Relaxed structures: WSnS2Se2

In WSnS2Se2 at 3 GPa, every W atom was replaced by Nb or Mo. Each began in the structure of WSnS2Se2, and the atoms and the lattice relaxed at 3 GPa within its symmetry.

NbSnS2Se2 (R3m), at 3 GPa, relaxed in r2SCAN+D3(BJ) (VASP):
{"group": "R3m", "cell": {"a": 3.489, "c": 35.65}, "sites": [["Nb", "3a", 0, 0, 0.5044], ["S", "3a", 0, 0, 0.2843], ["S", "3a", 0, 0, 0.8783], ["Se", "3a", 0, 0, 0.3781], ["Se", "3a", 0, 0, 0.7907], ["Sn", "3a", 0, 0, 0.9955]]}

NbSnS2Se2 (R3m), at 3 GPa, relaxed in rev-vdW-DF2 (VASP):
{"group": "R3m", "cell": {"a": 3.494, "c": 35.251}, "sites": [["Nb", "3a", 0, 0, 0.4956], ["S", "3a", 0, 0, 0.121], ["S", "3a", 0, 0, 0.7171], ["Se", "3a", 0, 0, 0.2101], ["Se", "3a", 0, 0, 0.6202], ["Sn", "3a", 0, 0, 0.0047]]}

MoSnS2Se2 (R3m), at 3 GPa, relaxed in r2SCAN+D3(BJ) (VASP):
{"group": "R3m", "cell": {"a": 3.425, "c": 35.746}, "sites": [["Mo", "3a", 0, 0, 0.4963], ["S", "3a", 0, 0, 0.1223], ["S", "3a", 0, 0, 0.7156], ["Se", "3a", 0, 0, 0.2084], ["Se", "3a", 0, 0, 0.6218], ["Sn", "3a", 0, 0, 0.0043]]}

MoSnS2Se2 (R3m), at 3 GPa, relaxed in rev-vdW-DF2 (VASP):
{"group": "R3m", "cell": {"a": 3.415, "c": 35.902}, "sites": [["Mo", "3a", 0, 0, 0.4957], ["S", "3a", 0, 0, 0.1217], ["S", "3a", 0, 0, 0.7172], ["Se", "3a", 0, 0, 0.2084], ["Se", "3a", 0, 0, 0.6204], ["Sn", "3a", 0, 0, 0.0053]]}
